Relaxed structures: ZrTiB4

In ZrTiB4, every Zr atom was replaced by Nb or Ta. Each began in the structure of ZrTiB4, and the atoms and the lattice relaxed within its symmetry.

ZrTiB4 (P6/mmm), relaxed in r2SCAN+rVV10 (our DFT code):
{"group": "P6/mmm", "cell": {"a": 3.093, "c": 6.777}, "sites": [["B", "4h", "1/3", "2/3", 0.2665], ["Ti", "1b", 0, 0, 0.5], ["Zr", "1a", 0, 0, 0]]}

NbTiB4 (P6/mmm), relaxed in mBEEF (VASP):
{"group": "P6/mmm", "cell": {"a": 3.048, "c": 6.539}, "sites": [["B", "4h", "1/3", "2/3", 0.258], ["Nb", "1a", 0, 0, 0], ["Ti", "1b", 0, 0, 0.5]]}

NbTiB4 (P6/mmm), relaxed in r2SCAN+rVV10 (our DFT code):
{"group": "P6/mmm", "cell": {"a": 3.062, "c": 6.526}, "sites": [["B", "4h", "1/3", "2/3", 0.2584], ["Nb", "1a", 0, 0, 0], ["Ti", "1b", 0, 0, 0.5]]}

TaTiB4 (P6/mmm), relaxed in r2SCAN (our DFT code):
{"group": "P6/mmm", "cell": {"a": 3.059, "c": 6.513}, "sites": [["B", "4h", "1/3", "2/3", 0.2568], ["Ta", "1a", 0, 0, 0], ["Ti", "1b", 0, 0, 0.5]]}

TaTiB4 (P6/mmm), relaxed in LDA (Quantum ESPRESSO):
{"group": "P6/mmm", "cell": {"a": 3.034, "c": 6.408}, "sites": [["B", "4h", "1/3", "2/3", 0.2577], ["Ta", "1a", 0, 0, 0], ["Ti", "1b", 0, 0, 0.5]]}

TaTiB4 (P6/mmm), relaxed in mBEEF (VASP):
{"group": "P6/mmm", "cell": {"a": 3.041, "c": 6.516}, "sites": [["B", "4h", "1/3", "2/3", 0.2564], ["Ta", "1a", 0, 0, 0], ["Ti", "1b", 0, 0, 0.5]]}

TaTiB4 (P6/mmm), relaxed in r2SCAN+rVV10 (our DFT code):
{"group": "P6/mmm", "cell": {"a": 3.056, "c": 6.499}, "sites": [["B", "4h", "1/3", "2/3", 0.2569], ["Ta", "1a", 0, 0, 0], ["Ti", "1b", 0, 0, 0.5]]}

NbTiB4 (P6/mmm), held on the lattice of ZrTiB4, relaxed in r2SCAN (our DFT code):
{"group": "P6/mmm", "cell": {"a": 3.096, "c": 6.791}, "sites": [["B", "4h", "1/3", "2/3", 0.2574], ["Nb", "1a", 0, 0, 0], ["Ti", "1b", 0, 0, 0.5]]}

NbTiB4 (P6/mmm), held on the lattice of ZrTiB4, relaxed in PBEsol (our DFT code):
{"group": "P6/mmm", "cell": {"a": 3.086, "c": 6.706}, "sites": [["B", "4h", "1/3", "2/3", 0.2574], ["Nb", "1a", 0, 0, 0], ["Ti", "1b", 0, 0, 0.5]]}

NbTiB4 (P6/mmm), held on the lattice of ZrTiB4, relaxed in LDA (Quantum ESPRESSO):
{"group": "P6/mmm", "cell": {"a": 3.065, "c": 6.666}, "sites": [["B", "4h", "1/3", "2/3", 0.2578], ["Nb", "1a", 0, 0, 0], ["Ti", "1b", 0, 0, 0.5]]}

NbTiB4 (P6/mmm), held on the lattice of ZrTiB4, relaxed in mBEEF (VASP):
{"group": "P6/mmm", "cell": {"a": 3.081, "c": 6.787}, "sites": [["B", "4h", "1/3", "2/3", 0.2569], ["Nb", "1a", 0, 0, 0], ["Ti", "1b", 0, 0, 0.5]]}

NbTiB4 (P6/mmm), held on the lattice of ZrTiB4, relaxed in r2SCAN+rVV10 (our DFT code):
{"group": "P6/mmm", "cell": {"a": 3.093, "c": 6.777}, "sites": [["B", "4h", "1/3", "2/3", 0.2575], ["Nb", "1a", 0, 0, 0], ["Ti", "1b", 0, 0, 0.5]]}
